Relaxed structures: TaSi4C5

One point defect at a time was put into TaSi4C5: C vacancy (site 1 of 5); Si interstitial. The perfect cell has 40 atoms. Its lattice was held, and the atoms relaxed.

A neutral C vacancy (site 1 of 5) in TaSi4C5 (P3m1), 40-atom cell, relaxed in PBE:
{"group": "P3m1", "cell": {"a": 6.303, "c": 13.14}, "sites": [["C", "1a", 0, 0, 0.4501], ["C", "1b", "1/3", "2/3", 0.6437], ["C", "1c", "2/3", "1/3", 0.253], ["C", "1c", "2/3", "1/3", 0.8365], ["C", "3d", 0.0123, 0.5062, 0.0641], ["C", "3d", 0.1665, 0.3329, 0.255], ["C", "3d", 0.1674, 0.3347, 0.8373], ["C", "3d", 0.3331, 0.1666, 0.6438], ["C", "3d", 0.5001, 0.0002, 0.4494], ["Si", "1a", 0, 0, 0.2036], ["Si", "1a", 0, 0, 0.5972], ["Si", "1b", "1/3", "2/3", 0.7915], ["Si", "1c", "2/3", "1/3", 0.4021], ["Si", "3d", 0.0033, 0.5016, 0.208], ["Si", "3d", 0.1661, 0.3322, 0.4029], ["Si", "3d", 0.333, 0.1665, 0.7921], ["Si", "3d", 0.5002, 0.0004, 0.5972], ["Ta", "1c", "2/3", "1/3", 0.0012], ["Ta", "3d", 0.1493, 0.2986, 0.0012]]}

A neutral Si interstitial in TaSi4C5 (P3m1), 40-atom cell, relaxed in PBE:
{"group": "P3m1", "cell": {"a": 6.303, "c": 13.14}, "sites": [["C", "1a", 0, 0, 0.6375], ["C", "1b", "1/3", "2/3", 0.2661], ["C", "1b", "1/3", "2/3", 0.8284], ["C", "1c", "2/3", "1/3", 0.0774], ["C", "1c", "2/3", "1/3", 0.4528], ["C", "3d", 0.0012, 0.5006, 0.6395], ["C", "3d", 0.164, 0.3279, 0.0747], ["C", "3d", 0.1666, 0.3332, 0.4521], ["C", "3d", 0.3305, 0.1652, 0.8211], ["C", "3d", 0.3345, 0.1673, 0.2638], ["Si", "1a", 0, 0, 0.0919], ["Si", "1a", 0, 0, 0.7808], ["Si", "1b", "1/3", "2/3", 0.4094], ["Si", "1c", "2/3", "1/3", 0.2164], ["Si", "1c", "2/3", "1/3", 0.5966], ["Si", "3d", 0.0026, 0.5013, 0.7842], ["Si", "3d", 0.1669, 0.3338, 0.5954], ["Si", "3d", 0.1701, 0.3402, 0.2206], ["Si", "3d", 0.3338, 0.1669, 0.4076], ["Ta", "1b", "1/3", "2/3", 0.995], ["Ta", "3d", 0.3688, 0.1844, 0.9795]]}
